Relaxed structures: Pd6Au5Al

One point defect at a time was put into Pd6Au5Al: Pd vacancy (next to 2 Al, 6 Au and 5 Pd); Pd vacancy (next to 1 Al, 7 Au and 5 Pd); Au vacancy (site 2 of 3). The perfect cell has 24 atoms. Its lattice was held, and the atoms relaxed.

A neutral Pd vacancy (next to 2 Al, 6 Au and 5 Pd) in Pd6Au5Al (Immm), 24-atom cell, relaxed in r2SCAN:
23
Lattice="2.1646 3.4483 -6.3986 -2.1646 -3.4483 -6.3986 -4.3292 6.8967 0" pbc="T T T"
Au -0.001 0.037 -10.781
Pd -2.153 5.042 -10.829
Pd -2.193 1.801 -10.738
Au -2.166 6.911 -8.731
Au -2.175 -0.092 -8.533
Pd -0.02 1.623 -8.452
Au -2.167 3.458 -8.467
Pd -4.305 5.317 -8.397
Al -4.28 -0.068 -6.399
Al -0.021 0.029 -6.399
Pd -2.144 1.574 -6.399
Au -4.378 3.496 -6.399
Au 0.051 3.476 -6.399
Pd -2.143 5.4 -6.399
Pd -2.183 8.395 -6.399
Pd -4.305 5.317 -4.4
Au -2.175 -0.092 -4.264
Pd -0.02 1.623 -4.346
Au -2.167 3.458 -4.331
Au -2.166 6.911 -4.066
Pd -2.193 1.801 -2.059
Au -0.001 0.037 -2.016
Pd -2.153 5.042 -1.969

A neutral Pd vacancy (next to 2 Al, 6 Au and 5 Pd) in Pd6Au5Al (Immm), 24-atom cell, relaxed in PBEsol (doubtful: it relaxed to a cell whose proportions differ from the given one's by over 8%):
23
Lattice="2.1067 3.538 -6.2366 -2.1067 -3.538 -6.2366 -4.2124 7.0753 0" pbc="T T T"
Au -0.005 0.027 -10.502
Pd -2.098 5.201 -10.524
Pd -2.124 1.827 -10.44
Au -2.11 7.079 -8.48
Au -2.112 -0.08 -8.294
Pd -0.015 1.691 -8.271
Au -2.103 3.552 -8.256
Pd -4.197 5.414 -8.218
Al -4.156 -0.062 -6.237
Al -0.037 0.012 -6.237
Pd -2.084 1.655 -6.237
Au -4.252 3.58 -6.237
Au 0.041 3.565 -6.237
Pd -2.089 5.513 -6.237
Pd -2.128 8.637 -6.237
Pd -4.197 5.414 -4.255
Au -2.112 -0.08 -4.179
Pd -0.015 1.691 -4.202
Au -2.103 3.552 -4.217
Au -2.11 7.079 -3.993
Au -0.005 0.027 -1.971
Pd -2.124 1.827 -2.033
Pd -2.098 5.201 -1.95

A neutral Pd vacancy (next to 1 Al, 7 Au and 5 Pd) in Pd6Au5Al (Immm), 24-atom cell, relaxed in r2SCAN:
23
Lattice="2.1646 3.4483 -6.3986 -2.1646 -3.4483 -6.3986 -4.3292 6.8967 0" pbc="T T T"
Pd -2.146 1.874 -10.87
Au 0.001 0.019 -10.761
Pd -2.175 5.052 -10.766
Au -2.343 0.168 -8.698
Au -2.006 7.015 -8.69
Au -2.197 3.401 -8.451
Pd -0.002 1.549 -8.404
Pd -4.333 5.404 -8.405
Pd -2.159 -1.499 -6.467
Au -4.334 3.35 -6.527
Al -0.014 0.034 -6.351
Au 0.002 3.401 -6.393
Pd -2.169 5.411 -6.41
Pd -2.182 1.516 -6.349
Pd -2.154 8.352 -6.309
Pd -4.343 5.24 -4.481
Pd 0.019 1.618 -4.278
Au -2.164 3.485 -4.341
Au -2.144 -0.026 -4.085
Au -2.176 6.808 -3.946
Pd -2.159 1.793 -2.019
Au -4.29 6.781 -2.038
Al -2.154 3.488 -0.086

A neutral Pd vacancy (next to 1 Al, 7 Au and 5 Pd) in Pd6Au5Al (Immm), 24-atom cell, relaxed in PBEsol (doubtful: it relaxed to a cell whose proportions differ from the given one's by over 8%):
23
Lattice="2.1067 3.538 -6.2366 -2.1067 -3.538 -6.2366 -4.2124 7.0753 0" pbc="T T T"
Pd -2.085 1.885 -10.555
Au 0.003 0.012 -10.491
Pd -2.113 5.21 -10.46
Au -2.265 0.139 -8.458
Au -1.963 7.183 -8.457
Pd -0.002 1.616 -8.223
Au -2.134 3.49 -8.233
Pd -4.211 5.499 -8.221
Pd -2.103 -1.567 -6.299
Au -4.215 3.462 -6.332
Al -0.015 0.025 -6.196
Pd -2.118 1.581 -6.194
Au 0.003 3.502 -6.242
Pd -2.107 5.539 -6.247
Pd -2.1 8.594 -6.16
Pd -4.231 5.367 -4.323
Pd 0.012 1.687 -4.156
Au -2.109 3.579 -4.247
Au -2.092 -0.02 -4.007
Au -2.114 7.002 -3.883
Pd -2.106 1.828 -2.008
Au -4.179 6.973 -1.987
Al -2.093 3.574 -0.074

A neutral Au vacancy (site 2 of 3) in Pd6Au5Al (Immm), 24-atom cell, relaxed in r2SCAN:
23
Lattice="2.1646 3.4483 -6.3986 -2.1646 -3.4483 -6.3986 -4.3292 6.8967 0" pbc="T T T"
Au 0 0 -10.751
Pd -2.19 1.841 -10.784
Pd -2.139 5.056 -10.784
Au -2.182 0.007 -8.725
Au -2.147 6.889 -8.725
Pd 0 1.586 -8.394
Au -2.165 3.448 -8.44
Pd -4.329 5.31 -8.394
Pd -2.169 -1.514 -6.41
Al 0 0 -6.355
Pd -2.169 1.513 -6.381
Au -4.292 3.439 -6.39
Au -0.037 3.458 -6.39
Pd -2.16 5.384 -6.381
Pd -2.16 8.41 -6.41
Pd -0.03 1.637 -4.385
Pd -4.299 5.259 -4.385
Au -2.158 -0.016 -4.088
Au -2.172 6.912 -4.088
Au 0 0 -2.07
Pd -2.164 1.86 -2.041
Pd -2.165 5.037 -2.041
Al -2.165 3.448 -0.013

A neutral Au vacancy (site 2 of 3) in Pd6Au5Al (Immm), 24-atom cell, relaxed in PBEsol (doubtful: it relaxed to a cell whose proportions differ from the given one's by over 8%):
23
Lattice="2.1067 3.538 -6.2366 -2.1067 -3.538 -6.2366 -4.2124 7.0753 0" pbc="T T T"
Au 0 0 -10.476
Pd -2.135 1.849 -10.478
Pd -2.077 5.226 -10.478
Au -2.127 0.004 -8.469
Au -2.086 7.071 -8.469
Pd -0.002 1.656 -8.214
Au -2.106 3.538 -8.234
Pd -4.211 5.419 -8.214
Pd -2.113 -1.588 -6.247
Al 0 0 -6.193
Pd -2.112 1.59 -6.219
Au -4.177 3.53 -6.226
Au -0.036 3.545 -6.226
Pd -2.1 5.485 -6.219
Pd -2.1 8.664 -6.247
Pd -0.033 1.711 -4.242
Pd -4.18 5.364 -4.242
Au -2.102 -0.017 -4.017
Au -2.11 7.093 -4.017
Au 0 0 -2.019
Pd -2.108 1.877 -2.025
Pd -2.105 5.198 -2.025
Al -2.106 3.538 -0.013
